Relaxed structures: PbS

A uniaxial stress strained PbS along [111]. Positive strain is tensile. The atoms and the rest of the lattice relaxed, so that the only stress is the imposed one.

PbS (Fm-3m), +1.2% uniaxial strain along [111], relaxed in PBE (VASP):
{"group": "R-3m", "cell": {"a": 4.231, "c": 10.53}, "sites": [["Pb", "3a", 0, 0, 0], ["S", "3b", 0, 0, 0.5]]}

PbS (Fm-3m), +1.2% uniaxial strain along [111], relaxed in PBEsol (GPAW):
{"group": "R-3m", "cell": {"a": 4.151, "c": 10.334}, "sites": [["Pb", "3a", 0, 0, 0], ["S", "3b", 0, 0, 0.5]]}

PbS (Fm-3m), +1.2% uniaxial strain along [111], relaxed in SCAN (GPAW):
{"group": "R-3m", "cell": {"a": 4.191, "c": 10.432}, "sites": [["Pb", "3a", 0, 0, 0], ["S", "3b", 0, 0, 0.5]]}

PbS (Fm-3m), +2.4% uniaxial strain along [111], relaxed in PBE (VASP):
{"group": "R-3m", "cell": {"a": 4.215, "c": 10.655}, "sites": [["Pb", "3a", 0, 0, 0], ["S", "3b", 0, 0, 0.5]]}

PbS (Fm-3m), +2.4% uniaxial strain along [111], relaxed in PBEsol (GPAW):
{"group": "R-3m", "cell": {"a": 4.132, "c": 10.457}, "sites": [["Pb", "3a", 0, 0, 0], ["S", "3b", 0, 0, 0.5]]}

PbS (Fm-3m), +2.4% uniaxial strain along [111], relaxed in SCAN (GPAW):
{"group": "R-3m", "cell": {"a": 4.175, "c": 10.555}, "sites": [["Pb", "3a", 0, 0, 0], ["S", "3b", 0, 0, 0.5]]}

PbS (Fm-3m), +3.6% uniaxial strain along [111], relaxed in PBE (VASP):
{"group": "R-3m", "cell": {"a": 4.199, "c": 10.78}, "sites": [["Pb", "3a", 0, 0, 0], ["S", "3b", 0, 0, 0.5]]}

PbS (Fm-3m), +3.6% uniaxial strain along [111], relaxed in PBEsol (GPAW):
{"group": "R-3m", "cell": {"a": 4.115, "c": 10.58}, "sites": [["Pb", "3a", 0, 0, 0], ["S", "3b", 0, 0, 0.5]]}

PbS (Fm-3m), +3.6% uniaxial strain along [111], relaxed in SCAN (GPAW):
{"group": "R-3m", "cell": {"a": 4.158, "c": 10.679}, "sites": [["Pb", "3b", 0, 0, 0.5], ["S", "3a", 0, 0, 0]]}

PbS (Fm-3m), +3.6% uniaxial strain along [111], other dimensions held, relaxed in PBE (VASP):
{"group": "R-3m", "cell": {"a": 4.248, "c": 10.78}, "sites": [["Pb", "3a", 0, 0, 0], ["S", "3b", 0, 0, 0.5]]}

PbS (Fm-3m), +3.6% uniaxial strain along [111], other dimensions held, relaxed in PBEsol (GPAW):
{"group": "R-3m", "cell": {"a": 4.169, "c": 10.58}, "sites": [["Pb", "3a", 0, 0, 0], ["S", "3b", 0, 0, 0.5]]}

PbS (Fm-3m), +3.6% uniaxial strain along [111], other dimensions held, relaxed in SCAN (GPAW):
{"group": "R-3m", "cell": {"a": 4.208, "c": 10.679}, "sites": [["Pb", "3b", 0, 0, 0.5], ["S", "3a", 0, 0, 0]]}
